Monoclinic SnGe13 from first principles

The starting structure is that of Ge (Fd-3m), with 1/14 of the Ge replaced by Sn in one ordered arrangement.

The geometry is from PBE (GPAW, 550 eV cutoff) under symmetry constraints. Single-point runs followed with the hybrid PBE0 (VASP). Values from the machine-learned potential SevenNet-l3i5 follow a separate relaxation.

Computing times, on virtual CPUs of a shared server
Method | k-points | One run
PBE (GPAW) | 6×6×3 | 7.9 min on 8 CPUs
r2SCAN (VASP) | 6×6×3 | not given
PBE0 (VASP) | 3×3×2 | not given
SevenNet-l3i5 | n/a | under 1 s on 1 CPU
One run is the wall time to compute the 14-atom cell from scratch, at fixed geometry with those k-points, plus any analysis of its bands, orbitals and charges, which differs between methods.

Property | PBE | PBE0 | SevenNet-l3i5
Band gap (eV) | 0.00 | 0.27 | n/a
Formation energy (eV/atom) | 0.016 | n/a | 0.007
Volume per atom (Å³) | 24.76 | n/a | 24.49
Bulk modulus (GPa) | n/a | n/a | 57

It has no band gap in PBE. Local-orbital LDA in the program CP2K disagrees on the volume per atom, giving 22.57 Å³.

A sample of this composition has been made, with a cell that fits Fd-3m (Zaumseil et al., 2018).

At 0 K, SevenNet-l3i5 finds no imaginary vibration in a supercell of 56 atoms.

data_SnGe13
_symmetry_space_group_name_H-M 'Cm'
_symmetry_Int_Tables_number 8
_cell_length_a 17.938
_cell_length_b 4.129
_cell_length_c 10.092
_cell_angle_alpha 90
_cell_angle_beta 111.92
_cell_angle_gamma 90
loop_
_atom_site_label
_atom_site_fract_x
_atom_site_fract_y
_atom_site_fract_z
Ge1 0.0005 0 0.0062
Ge2 0.4297 0 0.0387
Ge3 0.2891 0 0.8581
Ge4 0.722 0 0.901
Ge5 0.9923 0 0.7547
Ge6 0.8533 0 0.5711
Ge7 0.2826 0 0.6045
Ge8 0.142 0 0.4209
Ge9 0.5703 0 0.4506
Ge10 0.4267 0 0.2843
Ge11 0.858 0 0.3255
Ge12 0.7171 0 0.1449
Ge13 0.145 0 0.1752
Sn1 0.5713 0 0.7143

Sn has 4 Ge at 2.62 to 2.66 Å.